Relaxed structures: Sr2RuGa

Hydrostatic pressure was applied to Sr2RuGa. The atoms and the lattice relaxed at each pressure.

Sr2RuGa (R3m), relaxed in LDA (VASP):
{"group": "R3m", "cell": {"a": 4.22, "c": 23.764}, "sites": [["Ga", "3a", 0, 0, 0.2482], ["Ru", "3a", 0, 0, 0.5818], ["Sr", "3a", 0, 0, 0.0004], ["Sr", "3a", 0, 0, 0.8295]]}

Sr2RuGa (R3m), relaxed in OFR2 (VASP):
{"group": "R3m", "cell": {"a": 4.249, "c": 24.535}, "sites": [["Ga", "3a", 0, 0, 0.7518], ["Ru", "3a", 0, 0, 0.4183], ["Sr", "3a", 0, 0, 0.1705], ["Sr", "3a", 0, 0, 0.9996]]}

Sr2RuGa (R3m), relaxed in HSEsol (our DFT code):
{"group": "R3m", "cell": {"a": 4.236, "c": 24.772}, "sites": [["Ga", "3a", 0, 0, 0.7517], ["Ru", "3a", 0, 0, 0.4183], ["Sr", "3a", 0, 0, 0.001], ["Sr", "3a", 0, 0, 0.1691]]}

Sr2RuGa (R3m), at 1.5 GPa, relaxed in r2SCAN (our DFT code):
{"group": "R3m", "cell": {"a": 4.239, "c": 24.102}, "sites": [["Ga", "3a", 0, 0, 0.2482], ["Ru", "3a", 0, 0, 0.5818], ["Sr", "3a", 0, 0, 0.0021], ["Sr", "3a", 0, 0, 0.8277]]}

Sr2RuGa (R3m), at 1.5 GPa, relaxed in PBEsol (our DFT code):
{"group": "R3m", "cell": {"a": 4.227, "c": 23.209}, "sites": [["Ga", "3a", 0, 0, 0.7519], ["Ru", "3a", 0, 0, 0.4181], ["Sr", "3a", 0, 0, 0.173], ["Sr", "3a", 0, 0, 0.9972]]}

Sr2RuGa (R3m), at 1.5 GPa, relaxed in LDA (VASP):
{"group": "R3m", "cell": {"a": 4.196, "c": 22.732}, "sites": [["Ga", "3a", 0, 0, 0.7519], ["Ru", "3a", 0, 0, 0.4181], ["Sr", "3a", 0, 0, 0.1735], ["Sr", "3a", 0, 0, 0.9967]]}

Sr2RuGa (R3m), at 1.5 GPa, relaxed in OFR2 (VASP):
{"group": "R3m", "cell": {"a": 4.218, "c": 23.643}, "sites": [["Ga", "3a", 0, 0, 0.7519], ["Ru", "3a", 0, 0, 0.4182], ["Sr", "3a", 0, 0, 0.1731], ["Sr", "3a", 0, 0, 0.9971]]}

Sr2RuGa (R3m), at 1.5 GPa, relaxed in HSE06 (our DFT code):
{"group": "R3m", "cell": {"a": 4.245, "c": 24.065}, "sites": [["Ga", "3a", 0, 0, 0.2482], ["Ru", "3a", 0, 0, 0.5818], ["Sr", "3a", 0, 0, 0.0018], ["Sr", "3a", 0, 0, 0.8281]]}

Sr2RuGa (R3m), at 1.5 GPa, relaxed in HSEsol (our DFT code):
{"group": "R3m", "cell": {"a": 4.209, "c": 23.734}, "sites": [["Ga", "3a", 0, 0, 0.2482], ["Ru", "3a", 0, 0, 0.5818], ["Sr", "3a", 0, 0, 0.0017], ["Sr", "3a", 0, 0, 0.8281]]}

Sr2RuGa (R3m), at 3 GPa, relaxed in r2SCAN (our DFT code):
{"group": "R3m", "cell": {"a": 4.213, "c": 23.339}, "sites": [["Ga", "3a", 0, 0, 0.7519], ["Ru", "3a", 0, 0, 0.4181], ["Sr", "3a", 0, 0, 0.1744], ["Sr", "3a", 0, 0, 0.9958]]}

Sr2RuGa (R3m), at 3 GPa, relaxed in PBEsol (our DFT code):
{"group": "R3m", "cell": {"a": 4.208, "c": 22.318}, "sites": [["Ga", "3a", 0, 0, 0.2481], ["Ru", "3a", 0, 0, 0.582], ["Sr", "3a", 0, 0, 0.005], ["Sr", "3a", 0, 0, 0.8247]]}

Sr2RuGa (R3m), at 3 GPa, relaxed in LDA (VASP):
{"group": "R3m", "cell": {"a": 4.181, "c": 21.851}, "sites": [["Ga", "3a", 0, 0, 0.248], ["Ru", "3a", 0, 0, 0.5821], ["Sr", "3a", 0, 0, 0.0055], ["Sr", "3a", 0, 0, 0.8242]]}

Sr2RuGa (R3m), at 3 GPa, relaxed in OFR2 (VASP):
{"group": "R3m", "cell": {"a": 4.196, "c": 22.887}, "sites": [["Ga", "3a", 0, 0, 0.2481], ["Ru", "3a", 0, 0, 0.5819], ["Sr", "3a", 0, 0, 0.0049], ["Sr", "3a", 0, 0, 0.8249]]}

Sr2RuGa (R3m), at 3 GPa, relaxed in HSE06 (our DFT code):
{"group": "R3m", "cell": {"a": 4.218, "c": 23.307}, "sites": [["Ga", "3a", 0, 0, 0.7518], ["Ru", "3a", 0, 0, 0.4182], ["Sr", "3a", 0, 0, 0.1739], ["Sr", "3a", 0, 0, 0.9963]]}

Sr2RuGa (R3m), at 3 GPa, relaxed in HSEsol (our DFT code):
{"group": "R3m", "cell": {"a": 4.184, "c": 23.002}, "sites": [["Ga", "3a", 0, 0, 0.7518], ["Ru", "3a", 0, 0, 0.4182], ["Sr", "3a", 0, 0, 0.1738], ["Sr", "3a", 0, 0, 0.9964]]}

Sr2RuGa (R3m), at 4.5 GPa, relaxed in r2SCAN (our DFT code):
{"group": "R3m", "cell": {"a": 4.195, "c": 22.609}, "sites": [["Ga", "3a", 0, 0, 0.7519], ["Ru", "3a", 0, 0, 0.418], ["Sr", "3a", 0, 0, 0.1762], ["Sr", "3a", 0, 0, 0.9941]]}

Sr2RuGa (R3m), at 4.5 GPa, relaxed in PBEsol (our DFT code):
{"group": "R3m", "cell": {"a": 4.199, "c": 21.45}, "sites": [["Ga", "3a", 0, 0, 0.2479], ["Ru", "3a", 0, 0, 0.5822], ["Sr", "3a", 0, 0, 0.007], ["Sr", "3a", 0, 0, 0.8226]]}

Sr2RuGa (R3m), at 4.5 GPa, relaxed in LDA (VASP) (doubtful: it relaxed to a cell whose proportions differ from the given one's by over 8%):
{"group": "R3m", "cell": {"a": 4.191, "c": 20.607}, "sites": [["Ga", "3a", 0, 0, 0.7522], ["Ru", "3a", 0, 0, 0.4175], ["Sr", "3a", 0, 0, 0.1787], ["Sr", "3a", 0, 0, 0.9918]]}

Sr2RuGa (R3m), at 4.5 GPa, relaxed in OFR2 (VASP):
{"group": "R3m", "cell": {"a": 4.18, "c": 22.178}, "sites": [["Ga", "3a", 0, 0, 0.248], ["Ru", "3a", 0, 0, 0.5821], ["Sr", "3a", 0, 0, 0.0065], ["Sr", "3a", 0, 0, 0.8232]]}

Sr2RuGa (R3m), at 4.5 GPa, relaxed in HSE06 (our DFT code):
{"group": "R3m", "cell": {"a": 4.197, "c": 22.636}, "sites": [["Ga", "3a", 0, 0, 0.7519], ["Ru", "3a", 0, 0, 0.4181], ["Sr", "3a", 0, 0, 0.1756], ["Sr", "3a", 0, 0, 0.9947]]}

Sr2RuGa (R3m), at 4.5 GPa, relaxed in HSEsol (our DFT code):
{"group": "R3m", "cell": {"a": 4.169, "c": 22.263}, "sites": [["Ga", "3a", 0, 0, 0.2481], ["Ru", "3a", 0, 0, 0.5819], ["Sr", "3a", 0, 0, 0.0054], ["Sr", "3a", 0, 0, 0.8243]]}

Sr2RuGa (R3m), at 4.5 GPa, relaxed in rev-vdW-DF2 (CP2K):
{"group": "R3m", "cell": {"a": 4.248, "c": 21.582}, "sites": [["Ga", "3a", 0, 0, 0.2482], ["Ru", "3a", 0, 0, 0.5819], ["Sr", "3a", 0, 0, 0.0077], ["Sr", "3a", 0, 0, 0.822]]}
